YNiF6 (P42/mcm)

The starting structure is that of TbCdF6 (P42/m), with Cd replaced by Ni, and Tb replaced by Y.

Method
VASP relaxed the atoms and the lattice in PBE+U, with PBE PAW potentials (F, Ni_pv, Y_sv), a 520 eV cutoff, Gaussian smearing of 0.05 eV, U = 6.2 eV on Ni d and 5×5×3 k-points along the computed cell's own vectors. r2SCAN was run once at that geometry, with no U, from the same starting spins. The spins are collinear and spin–orbit coupling is left out, so no moment has an orbital part. An atom's moment is the part within a sphere round it, so the atoms' moments needn't add up to the cell's. In a test, such moments on V to Ni lay typically 0.2 to 0.4 μB from measured ordered moments. In a test, a search of spin orders like the one below ended with antiparallel spins for three in four known antiferromagnets, and with parallel ones for seven in eight ferromagnets.

Computing times, on virtual CPUs of a shared Intel Xeon server
Method | k-points | Work | Runs | Total CPU time
PBE+U (VASP) | 5×5×3 | 1 cell of 16 atoms, relaxed | 6 | 72 min
r2SCAN (VASP) | 5×5×3 | 1 cell of 16 atoms, fixed geometry | 1 | 34 min
A total includes any relaxation, mostly from another method's geometry, and further runs for band edges, spin states, other properties or references, whose cells and meshes can differ.

The PBE+U formation energy is against the pure elements, each relaxed by the same method but with no U on Ni. It includes the fitted corrections of Wang et al. (2021) that the Materials Project uses: −0.462 eV for each F and −2.541 eV for each Ni. In a test on known compounds, such values lay typically 0.05 eV per atom from measured enthalpies, and over 0.18 in one case of ten. It doesn't show whether the crystal is stable against other compounds.

Structure
The crystal is tetragonal, P42/mcm (No. 132), with a = 4.816 Å, c = 8.445 Å. These and the sites are of the conventional cell, and the computed one has 16 atoms.

Element | Site | Position | Spin moment in PBE+U (μB) | Spin moment in r2SCAN (μB)
F | 4i | 0.2836, 0.2836, 0 | 0.12 | 0.14
F | 8o | 0.2084, 0.2084, 0.3475 | 0.08 | 0.10
Ni | 2a | 0, 0, 0 | 2.36 | 2.23
Y | 2d | 1/2, 1/2, 1/4 | 0.05 | 0.04

Results
Property | Method and value
Net spin moment of the 16-atom cell | PBE+U gives 6.00 μB, r2SCAN gives 6.00 μB
Formation energy | PBE+U gives −3.117 eV/atom
Volume | PBE+U gives 12.24 Å³ per atom

In PBE+U the state given has parallel spins, and a gap at the computed k-points. Its spins started with sizes of 3 μB on Ni. The crystal was first relaxed from a start with parallel spins, and one other pattern of signs was then tried at that geometry. The first state is the one given. The other had antiparallel spins that cancel, and lay within 1 meV per atom of Ni of it, above or below. So small a difference leaves the true order open. The relaxation kept the symmetry of the atoms and their starting spins. Any distortions of under 0.02 Å were then averaged out. The crystal started in the space group P42/m and ended in P42/mcm.